Computed properties of TaNb2WB4 (R3m)

TaNb2WB4 was modelled from TaNb2WC4 (R3m; itself made from TaC by substitution) by replacing C by B.

We optimised the atoms and lattice with plane-wave PBE in VASP, keeping the symmetry. For comparison we relaxed it with the machine-learned potential PET-OMAD-S.

Computing times, on virtual CPUs of a shared server
Method | k-points | One run
PBE (VASP) | 14×14×14 | 3.2 min on 6 CPUs
PET-OMAD-S | n/a | under 1 s on 1 CPU
One run is the wall time to compute the 8-atom cell from scratch, at fixed geometry with those k-points, plus any analysis of its bands, orbitals and charges, which differs between methods.

The density of states is a broadened average over interpolated bands, and can be 20% or more from the value at the Fermi level itself.

Property | Method and value
Formation energy (eV/atom) | PBE gives −0.534, PET-OMAD-S gives −0.514
Volume per atom (Å³) | PBE gives 11.92, PET-OMAD-S gives 11.71
Bulk modulus (GPa) | PET-OMAD-S gives 239
Density of states at E_F (states/eV per atom) | PBE gives 0.27

It has no band gap in PBE.

At 0 K, PET-OMAD-S finds no imaginary vibration in a supercell of 32 atoms.

{"space_group": "R3m (No. 160, hexagonal axes)", "abc_angstrom": [3.229, 3.229, 31.686], "angles": [90, 90, 120], "sites": [["B", "3a", 0, 0, 0.1232], ["B", "3a", 0, 0, 0.8744], ["B", "3a", 0, 0, 0.6256], ["B", "3a", 0, 0, 0.3769], ["Nb", "3a", 0, 0, 0.0014], ["Nb", "3a", 0, 0, 0.2499], ["Ta", "3a", 0, 0, 0.4987], ["W", "3a", 0, 0, 0.7501]]}